Magnetic moments of K3LiVO4 (C2/c)

The starting structure is that of K3LiIrO4 (C2/c), with Ir replaced by V.

Method
VASP relaxed the atoms and the lattice in PBE+U, with PBE PAW potentials (Li_sv, O, K_sv, V_pv), a 520 eV cutoff, Gaussian smearing of 0.05 eV, U = 3.25 eV on V d and 3×3×4 k-points along the computed cell's own vectors. r2SCAN was run once at that geometry, with no U, from the same starting spins. The spins are collinear and spin–orbit coupling is left out, so no moment has an orbital part. An atom's moment is the part within a sphere round it, so the atoms' moments needn't add up to the cell's. In a test, such moments on V to Ni lay typically 0.2 to 0.4 μB from measured ordered moments. In a test, a search of spin orders like the one below ended with antiparallel spins for three in four known antiferromagnets, and with parallel ones for seven in eight ferromagnets.

Computing times, on virtual CPUs of a shared Intel Xeon server
Method | k-points | Work | Runs | Total CPU time
PBE+U (VASP) | 3×3×4 | 1 cell of 18 atoms, relaxed | 4 | 56 min
r2SCAN (VASP) | 3×3×4 | 1 cell of 18 atoms, fixed geometry | 1 | 35 min
A total includes any relaxation, mostly from another method's geometry, and further runs for band edges, spin states, other properties or references, whose cells and meshes can differ.

A machine-learned potential finds that the relaxed structure, once disturbed, distorts and gains about 161 meV per atom or more. The PBE+U formation energy is against the pure elements, each relaxed by the same method but with no U on V. It includes the fitted corrections of Wang et al. (2021) that the Materials Project uses: −0.687 eV for each O and −1.700 eV for each V. In a test on known compounds, such values lay typically 0.05 eV per atom from measured enthalpies, and over 0.18 in one case of ten. It doesn't show whether the crystal is stable against other compounds.

Structure
The crystal is monoclinic, C2/c (No. 15), with a = 10.791 Å, b = 9.613 Å, c = 6.015 Å, β = 104.5°. These and the sites are of the conventional cell, and the computed one has 18 atoms.

Element | Site | Position | Spin moment in PBE+U (μB) | Spin moment in r2SCAN (μB)
Li | 4e | 0, 0.7324, 1/4 | 0.00 | 0.00
O | 8f | 0.3383, 0.1456, 0.2542 | −0.05 | −0.04
O | 8f | 0.0943, 0.1797, 0.0291 | −0.05 | −0.04
K | 8f | 0.1493, 0.0933, 0.4633 | 0.00 | 0.01
K | 4e | 0, 0.4102, 1/4 | 0.00 | 0.00
V | 4c | 1/4, 1/4, 0 | 0.96 | 0.89

Results
Net spin moment of the 18-atom cell: PBE+U gives 2.00 μB, r2SCAN gives 1.99 μB
Formation energy: PBE+U gives −1.959 eV/atom
Volume: PBE+U gives 16.78 Å³ per atom

In PBE+U the state given has parallel spins, and a gap at the computed k-points. Its spins started with sizes of 3 μB on V. The crystal was first relaxed from a start with parallel spins, and one other pattern of signs was then tried at that geometry. The first state is the one given. The other had antiparallel spins that cancel, and lay within 1 meV per atom of V of it, above or below. So small a difference leaves the true order open. The relaxation kept the symmetry of the atoms and their starting spins. Any distortions of under 0.02 Å were then averaged out.